Relaxed structures: Sn

Biaxial strain was applied to pure Sn in the (110) plane. Positive strain is tensile. The atoms and the rest of the lattice relaxed, so that the only stress is the imposed one.

Sn (Fd-3m), -0.8% biaxial strain in the (110) plane, relaxed in r2SCAN (VASP):
{"group": "Imma", "cell": {"a": 4.607, "b": 4.668, "c": 6.515}, "sites": [["Sn", "4e", 0, 0.25, 0.3761]]}

Sn (Fd-3m), -0.8% biaxial strain in the (110) plane, relaxed in PBEsol (Quantum ESPRESSO):
{"group": "Imma", "cell": {"a": 4.589, "b": 4.656, "c": 6.489}, "sites": [["Sn", "4e", 0, 0.25, 0.3764]]}

Sn (Fd-3m), +0.8% biaxial strain in the (110) plane, relaxed in r2SCAN (VASP):
{"group": "Imma", "cell": {"a": 4.621, "b": 4.681, "c": 6.621}, "sites": [["Sn", "4e", 0, 0.25, 0.376]]}

Sn (Fd-3m), +0.8% biaxial strain in the (110) plane, relaxed in PBEsol (Quantum ESPRESSO):
{"group": "Imma", "cell": {"a": 4.597, "b": 4.663, "c": 6.594}, "sites": [["Sn", "4e", 0, 0.25, 0.3763]]}

Sn (Fd-3m), +1.6% biaxial strain in the (110) plane, relaxed in r2SCAN (VASP):
{"group": "Imma", "cell": {"a": 4.599, "b": 4.719, "c": 6.673}, "sites": [["Sn", "4e", 0, 0.25, 0.377]]}

Sn (Fd-3m), +1.6% biaxial strain in the (110) plane, relaxed in PBEsol (Quantum ESPRESSO):
{"group": "Imma", "cell": {"a": 4.573, "b": 4.7, "c": 6.646}, "sites": [["Sn", "4e", 0, 0.25, 0.3774]]}

Sn (Fd-3m), +1.6% biaxial strain in the (110) plane, relaxed in LDA (GPAW):
{"group": "Imma", "cell": {"a": 4.511, "b": 4.636, "c": 6.556}, "sites": [["Sn", "4e", 0, 0.25, 0.3774]]}

Sn (Fd-3m), +1.6% biaxial strain in the (110) plane, other dimensions held, relaxed in r2SCAN (VASP):
{"group": "Imma", "cell": {"a": 4.644, "b": 4.719, "c": 6.673}, "sites": [["Sn", "4e", 0, 0.25, 0.3762]]}

Sn (Fd-3m), +1.6% biaxial strain in the (110) plane, other dimensions held, relaxed in PBEsol (Quantum ESPRESSO):
{"group": "Imma", "cell": {"a": 4.626, "b": 4.7, "c": 6.646}, "sites": [["Sn", "4e", 0, 0.25, 0.3764]]}
